Orthorhombic Mn2RuPd6 from first principles

This crystal was derived from Mn2FePd6 (Fmmm) by replacing Fe by Ru.

VASP relaxed the cell in PBEsol, with PBE PAW potentials (Mn_pv, Ru_pv, Pd), a 500 eV cutoff, Gaussian smearing of 0.1 eV. A copy was also relaxed with the machine-learned potential SevenNet-0.

Computing times, on virtual CPUs of a shared Intel Xeon server
Method | k-points | One run
PBEsol (VASP) | 9×9×9 | not given
r2SCAN (VASP) | 9×9×9 | not given
SevenNet-0 | n/a | under 1 s on 1 CPU
PBEsol+DMFT (w2dynamics) | 10×10×10 | 19 min on 16 CPUs
One run is the wall time to compute the 9-atom cell from scratch, at fixed geometry with those k-points, plus any analysis of its bands, orbitals and charges, which differs between methods. DMFT's k-points and times are for primitive cells, which can have fewer atoms, and one run covers its bands and all the iterations of its loop.

The formation energy's elemental references include antiferromagnetic fcc Mn. The spins were started parallel, and another order may lie lower.

data_Mn2RuPd6
_symmetry_space_group_name_H-M 'Fmmm'
_symmetry_Int_Tables_number 69
_cell_length_a 3.856
_cell_length_b 11.321
_cell_length_c 11.642
_cell_angle_alpha 90
_cell_angle_beta 90
_cell_angle_gamma 90
loop_
_atom_site_label
_atom_site_fract_x
_atom_site_fract_y
_atom_site_fract_z
Mn1 0 0 0.344
Ru1 0 0 0
Pd1 0 0.3358 0
Pd2 0 0.1588 0.1691

Property | Method and value
Formation energy (eV/atom) | SevenNet-0 gives −0.045
Volume per atom (Å³) | SevenNet-0 gives 14.20
Bulk modulus (GPa) | SevenNet-0 gives 93

Dynamical mean-field theory (PBEsol+DMFT in w2dynamics; U = 6 eV and J = 0.76 eV on Mn d; U = 5.1 eV and J = 0.7 eV on Pd d; U = 4.7 eV and J = 0.62 eV on Ru d) describes the paramagnet at 600 K. Such results depend on U and J. The paramagnet is a metal whose carriers scatter off the localised d electrons of Mn, so no mass enhancement is given. It has unscreened d moments of up to 3.8 μB.

At 0 K, SevenNet-0 finds a vibration that is very soft or unstable.